Relaxed structures: SrBiO3

Shear strain was applied to SrBiO3 between [100] and [010]. The strain is the decrease of the right angle between them, in hundredths of a radian. Only the atoms relaxed in the strained cells.

SrBiO3 (P21/c), relaxed in HSE06 (VASP):
{"group": "P2_1/c", "cell": {"a": 5.942, "b": 6.113, "c": 10.352, "beta": 124.91}, "sites": [["Bi", "2a", 0, 0, 0], ["Bi", "2d", 0.5, 0, 0.5], ["O", "4e", 0.1304, 0.7171, 0.9421], ["O", "4e", 0.233, 0.1931, 0.9484], ["O", "4e", 0.3391, 0.541, 0.7363], ["Sr", "4e", 0.2368, 0.5489, 0.2506]]}

SrBiO3 (P21/c), +0.75% shear strain between [100] and [010], relaxed in HSE06 (VASP):
{"group": "P-1", "cell": {"a": 5.942, "b": 6.113, "c": 8.488, "alpha": 90.0, "beta": 89.89, "gamma": 89.57}, "sites": [["Bi", "1a", 0, 0, 0], ["Bi", "1b", 0, 0, 0.5], ["Bi", "1e", 0.5, 0.5, 0], ["Bi", "1h", 0.5, 0.5, 0.5], ["O", "2i", 0.1028, 0.958, 0.2363], ["O", "2i", 0.1886, 0.7172, 0.9412], ["O", "2i", 0.215, 0.6929, 0.5522], ["O", "2i", 0.2842, 0.1933, 0.949], ["O", "2i", 0.3119, 0.2171, 0.5572], ["O", "2i", 0.3972, 0.4599, 0.2636], ["Sr", "2i", 0.0145, 0.4511, 0.7493], ["Sr", "2i", 0.4869, 0.9511, 0.7506]]}

SrBiO3 (P21/c), +0.75% shear strain between [100] and [010], relaxed in PBEsol (Quantum ESPRESSO):
{"group": "P-1", "cell": {"a": 5.929, "b": 6.124, "c": 8.471, "alpha": 90.0, "beta": 89.96, "gamma": 89.57}, "sites": [["Bi", "1a", 0, 0, 0], ["Bi", "1b", 0, 0, 0.5], ["Bi", "1e", 0.5, 0.5, 0], ["Bi", "1h", 0.5, 0.5, 0.5], ["O", "2i", 0.1107, 0.9528, 0.2386], ["O", "2i", 0.1893, 0.714, 0.9368], ["O", "2i", 0.2105, 0.6936, 0.5562], ["O", "2i", 0.2886, 0.1942, 0.9449], ["O", "2i", 0.3112, 0.2136, 0.5613], ["O", "2i", 0.3895, 0.4548, 0.2613], ["Sr", "2i", 0.0164, 0.4479, 0.749], ["Sr", "2i", 0.4851, 0.9481, 0.7509]]}

SrBiO3 (P21/c), +0.75% shear strain between [100] and [010], relaxed in r2SCAN (VASP):
{"group": "P-1", "cell": {"a": 5.958, "b": 6.14, "c": 8.509, "alpha": 90.0, "beta": 89.93, "gamma": 89.57}, "sites": [["Bi", "1a", 0, 0, 0], ["Bi", "1b", 0, 0, 0.5], ["Bi", "1e", 0.5, 0.5, 0], ["Bi", "1h", 0.5, 0.5, 0.5], ["O", "2i", 0.1046, 0.9571, 0.2377], ["O", "2i", 0.1888, 0.7154, 0.9405], ["O", "2i", 0.2124, 0.693, 0.5528], ["O", "2i", 0.2867, 0.1935, 0.9483], ["O", "2i", 0.3116, 0.2152, 0.5578], ["O", "2i", 0.3955, 0.459, 0.2622], ["Sr", "2i", 0.0147, 0.4497, 0.7492], ["Sr", "2i", 0.4866, 0.9497, 0.7507]]}

SrBiO3 (P21/c), +1.5% shear strain between [100] and [010], relaxed in HSE06 (VASP):
{"group": "P-1", "cell": {"a": 5.942, "b": 6.114, "c": 8.488, "alpha": 90.0, "beta": 89.89, "gamma": 89.14}, "sites": [["Bi", "1a", 0, 0, 0], ["Bi", "1b", 0, 0, 0.5], ["Bi", "1e", 0.5, 0.5, 0], ["Bi", "1h", 0.5, 0.5, 0.5], ["O", "2i", 0.1029, 0.9571, 0.2363], ["O", "2i", 0.1888, 0.7173, 0.9404], ["O", "2i", 0.2145, 0.6926, 0.5527], ["O", "2i", 0.2837, 0.1934, 0.9495], ["O", "2i", 0.3122, 0.217, 0.5564], ["O", "2i", 0.3972, 0.4607, 0.2636], ["Sr", "2i", 0.0152, 0.4511, 0.7493], ["Sr", "2i", 0.4876, 0.9511, 0.7506]]}

SrBiO3 (P21/c), +1.5% shear strain between [100] and [010], relaxed in PBEsol (Quantum ESPRESSO):
{"group": "P-1", "cell": {"a": 5.929, "b": 6.124, "c": 8.471, "alpha": 90.0, "beta": 89.96, "gamma": 89.14}, "sites": [["Bi", "1a", 0, 0, 0], ["Bi", "1b", 0, 0, 0.5], ["Bi", "1e", 0.5, 0.5, 0], ["Bi", "1h", 0.5, 0.5, 0.5], ["O", "2i", 0.1108, 0.9518, 0.2386], ["O", "2i", 0.1896, 0.7142, 0.9358], ["O", "2i", 0.21, 0.6934, 0.5568], ["O", "2i", 0.2881, 0.1944, 0.9455], ["O", "2i", 0.3114, 0.2134, 0.5603], ["O", "2i", 0.3895, 0.4558, 0.2613], ["Sr", "2i", 0.0171, 0.4479, 0.7489], ["Sr", "2i", 0.4859, 0.9481, 0.7509]]}

SrBiO3 (P21/c), +1.5% shear strain between [100] and [010], relaxed in r2SCAN (VASP):
{"group": "P-1", "cell": {"a": 5.958, "b": 6.14, "c": 8.509, "alpha": 90.0, "beta": 89.93, "gamma": 89.14}, "sites": [["Bi", "1a", 0, 0, 0], ["Bi", "1b", 0, 0, 0.5], ["Bi", "1e", 0.5, 0.5, 0], ["Bi", "1h", 0.5, 0.5, 0.5], ["O", "2i", 0.1047, 0.9561, 0.2377], ["O", "2i", 0.1891, 0.7156, 0.9395], ["O", "2i", 0.2119, 0.6928, 0.5534], ["O", "2i", 0.2863, 0.1937, 0.9488], ["O", "2i", 0.3119, 0.2151, 0.557], ["O", "2i", 0.3956, 0.4599, 0.2622], ["Sr", "2i", 0.0154, 0.4497, 0.7491], ["Sr", "2i", 0.4873, 0.9497, 0.7507]]}

SrBiO3 (P21/c), +2.25% shear strain between [100] and [010], relaxed in HSE06 (VASP):
{"group": "P-1", "cell": {"a": 5.942, "b": 6.114, "c": 8.488, "alpha": 90.0, "beta": 89.89, "gamma": 88.71}, "sites": [["Bi", "1a", 0, 0, 0], ["Bi", "1b", 0, 0, 0.5], ["Bi", "1e", 0.5, 0.5, 0], ["Bi", "1h", 0.5, 0.5, 0.5], ["O", "2i", 0.103, 0.9561, 0.2363], ["O", "2i", 0.189, 0.7174, 0.9395], ["O", "2i", 0.214, 0.6924, 0.5533], ["O", "2i", 0.2833, 0.1936, 0.9501], ["O", "2i", 0.3124, 0.2169, 0.5557], ["O", "2i", 0.3972, 0.4616, 0.2636], ["Sr", "2i", 0.0159, 0.451, 0.7493], ["Sr", "2i", 0.4883, 0.9511, 0.7506]]}

SrBiO3 (P21/c), +2.25% shear strain between [100] and [010], relaxed in PBEsol (Quantum ESPRESSO):
{"group": "P-1", "cell": {"a": 5.929, "b": 6.125, "c": 8.471, "alpha": 90.0, "beta": 89.96, "gamma": 88.71}, "sites": [["Bi", "1a", 0, 0, 0], ["Bi", "1b", 0, 0, 0.5], ["Bi", "1e", 0.5, 0.5, 0], ["Bi", "1h", 0.5, 0.5, 0.5], ["O", "2i", 0.1109, 0.9507, 0.2385], ["O", "2i", 0.1898, 0.7144, 0.9347], ["O", "2i", 0.2095, 0.693, 0.5573], ["O", "2i", 0.2876, 0.1947, 0.9461], ["O", "2i", 0.3117, 0.2132, 0.5595], ["O", "2i", 0.3896, 0.4567, 0.2612], ["Sr", "2i", 0.0178, 0.4478, 0.7489], ["Sr", "2i", 0.4866, 0.9482, 0.7508]]}

SrBiO3 (P21/c), +2.25% shear strain between [100] and [010], relaxed in r2SCAN (VASP):
{"group": "P-1", "cell": {"a": 5.958, "b": 6.14, "c": 8.509, "alpha": 90.0, "beta": 89.93, "gamma": 88.71}, "sites": [["Bi", "1a", 0, 0, 0], ["Bi", "1b", 0, 0, 0.5], ["Bi", "1e", 0.5, 0.5, 0], ["Bi", "1h", 0.5, 0.5, 0.5], ["O", "2i", 0.1048, 0.955, 0.2376], ["O", "2i", 0.1893, 0.7158, 0.9385], ["O", "2i", 0.2114, 0.6925, 0.554], ["O", "2i", 0.2858, 0.1939, 0.9494], ["O", "2i", 0.3121, 0.215, 0.5561], ["O", "2i", 0.3956, 0.4609, 0.2622], ["Sr", "2i", 0.0161, 0.4496, 0.7491], ["Sr", "2i", 0.488, 0.9498, 0.7507]]}
